Relaxed structures: HfNbN2

In HfNbN2, every Nb atom was replaced by V, Ta or W. Each began in the structure of HfNbN2, and the atoms and the lattice relaxed within its symmetry.

HfWN2 (P-6m2), relaxed in PBEsol (Quantum ESPRESSO):
{"group": "P-6m2", "cell": {"a": 2.941, "c": 5.676}, "sites": [["Hf", "1c", "1/3", "2/3", 0], ["N", "2g", 0, 0, 0.2729], ["W", "1f", "2/3", "1/3", 0.5]]}

HfVN2 (P-6m2), held on the lattice of HfNbN2, relaxed in PBEsol (Quantum ESPRESSO):
{"group": "P-6m2", "cell": {"a": 3.024, "c": 5.499}, "sites": [["Hf", "1c", "1/3", "2/3", 0], ["N", "2g", 0, 0, 0.2671], ["V", "1f", "2/3", "1/3", 0.5]]}
